Crystal record: Nb2Mo2Se5Te3 (P3m1)

This crystal was modelled from W2Mo2Se5Te3 (P3m1; itself made from WSe2 by substitution) by replacing W by Nb.

Structure relaxed by PBE+D3(BJ) in the program VASP.

Computing times, on virtual CPUs of a shared server
Method | k-points | One run
PBE+D3(BJ) (VASP) | 11×11×1 | 4.9 min on 6 CPUs
One run is the wall time to compute the 12-atom cell from scratch, at fixed geometry with those k-points, plus any analysis of its bands, orbitals and charges, which differs between methods.

The density of states is a broadened average over interpolated bands, and can be 20% or more from the value at the Fermi level itself. The spins were started parallel, and another order may lie lower.

data_Nb2Mo2Se5Te3
_symmetry_space_group_name_H-M 'P3m1'
_symmetry_Int_Tables_number 156
_cell_length_a 3.423
_cell_length_b 3.423
_cell_length_c 26.09
_cell_angle_alpha 90
_cell_angle_beta 90
_cell_angle_gamma 120
loop_
_atom_site_label
_atom_site_fract_x
_atom_site_fract_y
_atom_site_fract_z
Se1 0.3333 0.6667 0.1884
Se2 0 0 0.301
Se3 0.3333 0.6667 0.0639
Se4 0 0 0.9512
Se5 0.3333 0.6667 0.5567
Mo1 0 0 0.1262
Mo2 0 0 0.6182
Te1 0 0 0.4394
Te2 0.3333 0.6667 0.6897
Te3 0 0 0.8131
Nb1 0.3333 0.6667 0.3642
Nb2 0.3333 0.6667 0.8881

Formation energy (eV/atom): PBE+D3(BJ) gives −0.574
Spin moment per atom (μB): PBE+D3(BJ) gives 0.08
Volume per atom (Å³): PBE+D3(BJ) gives 22.06
Density of states within 0.4 eV of E_F (states/eV per atom): PBE+D3(BJ) gives 0.44

It has no band gap in PBE+D3(BJ).